Relaxed structures: HfZr2TiO8

Biaxial strain was applied to HfZr2TiO8 in the (001) plane. Positive strain is tensile. The atoms and the rest of the lattice relaxed, so that the only stress is the imposed one.

HfZr2TiO8 (I-4), +1% biaxial strain in the (001) plane, relaxed in r2SCAN (VASP):
{"group": "I-4", "cell": {"a": 5.075, "c": 10.38}, "sites": [["Hf", "2a", 0, 0, 0], ["O", "8g", 0.2053, 0.7104, 0.0923], ["O", "8g", 0.2214, 0.2765, 0.6579], ["Ti", "2d", 0, 0.5, 0.75], ["Zr", "2b", 0, 0, 0.5], ["Zr", "2c", 0, 0.5, 0.25]]}

HfZr2TiO8 (I-4), +1% biaxial strain in the (001) plane, relaxed in PBEsol (GPAW):
{"group": "I-4", "cell": {"a": 5.062, "c": 10.283}, "sites": [["Hf", "2a", 0, 0, 0], ["O", "8g", 0.2059, 0.2903, 0.4057], ["O", "8g", 0.2168, 0.7282, 0.8437], ["Ti", "2d", 0, 0.5, 0.75], ["Zr", "2b", 0, 0, 0.5], ["Zr", "2c", 0, 0.5, 0.25]]}

HfZr2TiO8 (I-4), +2% biaxial strain in the (001) plane, relaxed in r2SCAN (VASP):
{"group": "I-4", "cell": {"a": 5.125, "c": 10.323}, "sites": [["Hf", "2a", 0, 0, 0], ["O", "8g", 0.2035, 0.7091, 0.0918], ["O", "8g", 0.2202, 0.2767, 0.6581], ["Ti", "2d", 0, 0.5, 0.75], ["Zr", "2b", 0, 0, 0.5], ["Zr", "2c", 0, 0.5, 0.25]]}

HfZr2TiO8 (I-4), +2% biaxial strain in the (001) plane, relaxed in PBEsol (GPAW):
{"group": "I-4", "cell": {"a": 5.112, "c": 10.227}, "sites": [["Hf", "2a", 0, 0, 0], ["O", "8g", 0.2037, 0.2914, 0.4062], ["O", "8g", 0.2145, 0.7288, 0.8435], ["Ti", "2d", 0, 0.5, 0.75], ["Zr", "2b", 0, 0, 0.5], ["Zr", "2c", 0, 0.5, 0.25]]}

HfZr2TiO8 (I-4), +3% biaxial strain in the (001) plane, relaxed in r2SCAN (VASP):
{"group": "I-4", "cell": {"a": 5.175, "c": 10.268}, "sites": [["Hf", "2a", 0, 0, 0], ["O", "8g", 0.2014, 0.708, 0.0914], ["O", "8g", 0.2182, 0.2765, 0.6582], ["Ti", "2d", 0, 0.5, 0.75], ["Zr", "2b", 0, 0, 0.5], ["Zr", "2c", 0, 0.5, 0.25]]}

HfZr2TiO8 (I-4), +3% biaxial strain in the (001) plane, relaxed in PBEsol (GPAW):
{"group": "I-4", "cell": {"a": 5.163, "c": 10.172}, "sites": [["Hf", "2a", 0, 0, 0], ["O", "8g", 0.2008, 0.2922, 0.4067], ["O", "8g", 0.2106, 0.7308, 0.8433], ["Ti", "2d", 0, 0.5, 0.75], ["Zr", "2b", 0, 0, 0.5], ["Zr", "2c", 0, 0.5, 0.25]]}

HfZr2TiO8 (I-4), +3% biaxial strain in the (001) plane, other dimensions held, relaxed in r2SCAN (VASP):
{"group": "I-4", "cell": {"a": 5.175, "c": 10.436}, "sites": [["Hf", "2a", 0, 0, 0], ["O", "8g", 0.2008, 0.7079, 0.0896], ["O", "8g", 0.2181, 0.2747, 0.6603], ["Ti", "2d", 0, 0.5, 0.75], ["Zr", "2b", 0, 0, 0.5], ["Zr", "2c", 0, 0.5, 0.25]]}

HfZr2TiO8 (I-4), +3% biaxial strain in the (001) plane, other dimensions held, relaxed in PBEsol (GPAW):
{"group": "I-4", "cell": {"a": 5.163, "c": 10.341}, "sites": [["Hf", "2a", 0, 0, 0], ["O", "8g", 0.2008, 0.2934, 0.4085], ["O", "8g", 0.2123, 0.7306, 0.8413], ["Ti", "2d", 0, 0.5, 0.75], ["Zr", "2b", 0, 0, 0.5], ["Zr", "2c", 0, 0.5, 0.25]]}
